Relaxed structures: La2CuO4

In La2CuO4, one Cu atom in 5 was replaced by B, Sc or Rh. All runs used one cell of 35 atoms, in which the atoms and the lattice relaxed.

B substituting for Cu in La2CuO4 (I4/mmm), 1 in 5, relaxed in r2SCAN:
35
Lattice="2.0309 6.0131 6.2479 -6.0917 2.0041 6.2479 6.0917 -2.0041 6.2479" pbc="T T T"
O 2.036 0.022 3.118
O -0.001 2.012 3.111
La 0.015 0.006 4.372
O 2.19 -0.142 6.242
O 0.165 1.914 6.242
Cu 2.1 1.912 6.242
O -4.861 1.951 6.242
Cu -1.848 2.07 6.242
O 2.028 3.941 6.242
B 2.025 5.371 6.242
La 0.015 0.006 8.112
La 4.113 0.017 8.062
La -4.127 4.012 8.075
La -0.014 3.995 8.114
La 4.079 4.008 8.138
O 0.007 6.011 9.336
O 2.036 0.022 9.366
O -0.001 2.012 9.373
O 4.062 1.999 9.38
O -2.03 4.003 9.351
O 2.02 3.99 9.358
La 6.077 1.99 10.617
La -2.012 6.012 10.594
La -1.979 2.021 10.669
La 1.964 2.008 10.656
O 4.026 2.01 12.49
O 0.001 2.432 12.49
O 6.863 3.928 12.49
Cu 3.885 3.971 12.49
O -2.025 4.091 12.49
Cu -0.053 4.229 12.49
O 1.875 4.201 12.49
O -0.134 6.189 12.49
O 2.02 3.99 15.621
O 0.007 6.011 15.644

B substituting for Cu in La2CuO4 (I4/mmm), 1 in 5, relaxed in PBEsol:
35
Lattice="2.017 5.958 6.1922 -6.0474 1.9848 6.1922 6.0474 -1.9848 6.1922" pbc="T T T"
O 2.022 0.023 3.094
O 0 1.995 3.08
La 0.014 0.006 4.332
O 2.187 -0.141 6.186
O -4.812 1.935 6.186
O 0.157 1.883 6.186
Cu 2.084 1.888 6.186
Cu -1.834 2.054 6.186
O 2.002 3.892 6.186
B 2.008 5.325 6.186
La 0.014 0.006 8.04
La 4.082 0.019 7.989
La -4.095 3.978 8.002
La -0.014 3.958 8.039
La 4.052 3.972 8.062
O 2.022 0.023 9.278
O 0 1.995 9.293
O 4.032 1.983 9.301
O -2.016 3.968 9.263
O 2.006 3.955 9.268
O 0.009 5.957 9.256
La 6.033 1.973 10.526
La -1.996 5.957 10.503
La -1.966 2.004 10.576
La 1.953 1.993 10.563
O 4 1.993 12.378
O 0.012 2.394 12.378
Cu 3.861 3.933 12.378
O 6.799 3.904 12.378
O -2.011 4.046 12.378
Cu -0.049 4.192 12.378
O 1.875 4.165 12.378
O -0.152 6.139 12.378
O 2.006 3.955 15.489
O 0.009 5.957 15.501

B substituting for Cu in La2CuO4 (I4/mmm), 1 in 5, relaxed in r2SCAN+D3(BJ)-ATM:
35
Lattice="2.0259 5.9999 6.2267 -6.0755 1.9992 6.2267 6.0755 -1.9992 6.2267" pbc="T T T"
O 2.032 0.022 3.108
O -0.001 2.007 3.1
La 0.015 0.006 4.36
O 2.179 -0.139 6.221
O -4.844 1.95 6.221
O 0.164 1.911 6.221
Cu 2.094 1.91 6.221
Cu -1.848 2.065 6.221
O 2.02 3.935 6.221
B 2.02 5.364 6.221
La 4.102 0.015 8.032
La -4.115 4.003 8.045
La 0.015 0.006 8.082
La -0.015 3.985 8.084
La 4.069 4 8.108
O 2.032 0.022 9.333
O -0.001 2.007 9.341
O 4.05 1.995 9.349
O -2.025 3.994 9.319
O 2.015 3.982 9.326
O 0.007 5.998 9.304
La -1.974 2.015 10.636
La 1.96 2.003 10.623
La 6.061 1.986 10.584
La -2.007 5.999 10.56
O 4.016 2.006 12.447
O 0.002 2.423 12.447
O 6.843 3.927 12.447
Cu 3.881 3.962 12.447
O -2.019 4.081 12.447
Cu -0.051 4.218 12.447
O 1.873 4.187 12.447
O -0.131 6.173 12.447
O 2.015 3.982 15.569
O 0.007 5.998 15.59

Sc substituting for Cu in La2CuO4 (I4/mmm), 1 in 5, relaxed in r2SCAN:
{"group": "I4/m", "cell": {"a": 9.036, "c": 12.481}, "sites": [["Cu", "8h", 0.1018, 0.2997, 0.5], ["La", "4e", 0, 0, 0.3509], ["La", "16i", 0.1056, 0.3076, 0.1482], ["O", "4c", 0, 0.5, 0], ["O", "4d", 0, 0.5, 0.25], ["O", "8h", 0.0917, 0.7974, 0.5], ["O", "8h", 0.1026, 0.8001, 0], ["O", "16i", 0.0982, 0.8002, 0.2453], ["Sc", "2a", 0, 0, 0]]}

Sc substituting for Cu in La2CuO4 (I4/mmm), 1 in 5, relaxed in PBEsol:
{"group": "I4/m", "cell": {"a": 8.963, "c": 12.359}, "sites": [["Cu", "8h", 0.1022, 0.2996, 0.5], ["La", "4e", 0, 0, 0.3509], ["La", "16i", 0.1055, 0.3077, 0.1479], ["O", "4c", 0, 0.5, 0], ["O", "4d", 0, 0.5, 0.25], ["O", "8h", 0.0915, 0.7975, 0.5], ["O", "8h", 0.1029, 0.7995, 0], ["O", "16i", 0.0982, 0.8001, 0.2452], ["Sc", "2a", 0, 0, 0]]}

Sc substituting for Cu in La2CuO4 (I4/mmm), 1 in 5, relaxed in r2SCAN+D3(BJ)-ATM:
{"group": "I4/m", "cell": {"a": 9.016, "c": 12.438}, "sites": [["Cu", "8h", 0.1018, 0.2996, 0.5], ["La", "4e", 0, 0, 0.351], ["La", "16i", 0.1055, 0.3076, 0.148], ["O", "4c", 0, 0.5, 0], ["O", "4d", 0, 0.5, 0.25], ["O", "8h", 0.0919, 0.7976, 0.5], ["O", "8h", 0.1025, 0.7999, 0], ["O", "16i", 0.0982, 0.8002, 0.2452], ["Sc", "2a", 0, 0, 0]]}

Rh substituting for Cu in La2CuO4 (I4/mmm), 1 in 5, spin-polarized, relaxed in r2SCAN:
{"group": "I4/m", "cell": {"a": 8.954, "c": 12.646}, "sites": [["Cu", "8h", 0.0973, 0.2993, 0.5], ["La", "4e", 0, 0, 0.3518], ["La", "16i", 0.1003, 0.3004, 0.1493], ["O", "4c", 0, 0.5, 0], ["O", "4d", 0, 0.5, 0.25], ["O", "8h", 0.0975, 0.7997, 0.5], ["O", "8h", 0.1014, 0.7994, 0], ["O", "16i", 0.1002, 0.7991, 0.2506], ["Rh", "2a", 0, 0, 0]]}

Rh substituting for Cu in La2CuO4 (I4/mmm), 1 in 5, spin-polarized, relaxed in PBEsol:
{"group": "I4/m", "cell": {"a": 8.884, "c": 12.524}, "sites": [["Cu", "8h", 0.0978, 0.2994, 0.5], ["La", "4e", 0, 0, 0.3519], ["La", "16i", 0.1005, 0.3008, 0.1491], ["O", "4c", 0, 0.5, 0], ["O", "4d", 0, 0.5, 0.25], ["O", "8h", 0.0977, 0.7995, 0.5], ["O", "8h", 0.1015, 0.8002, 0], ["O", "16i", 0.1001, 0.7991, 0.2504], ["Rh", "2a", 0, 0, 0]]}

Rh substituting for Cu in La2CuO4 (I4/mmm), 1 in 5, spin-polarized, relaxed in r2SCAN+D3(BJ)-ATM:
{"group": "I4/m", "cell": {"a": 8.933, "c": 12.605}, "sites": [["Cu", "8h", 0.0974, 0.2993, 0.5], ["La", "4e", 0, 0, 0.3519], ["La", "16i", 0.1002, 0.3004, 0.1491], ["O", "4c", 0, 0.5, 0], ["O", "4d", 0, 0.5, 0.25], ["O", "8h", 0.0975, 0.7996, 0.5], ["O", "8h", 0.1016, 0.7991, 0], ["O", "16i", 0.1002, 0.7991, 0.2507], ["Rh", "2a", 0, 0, 0]]}
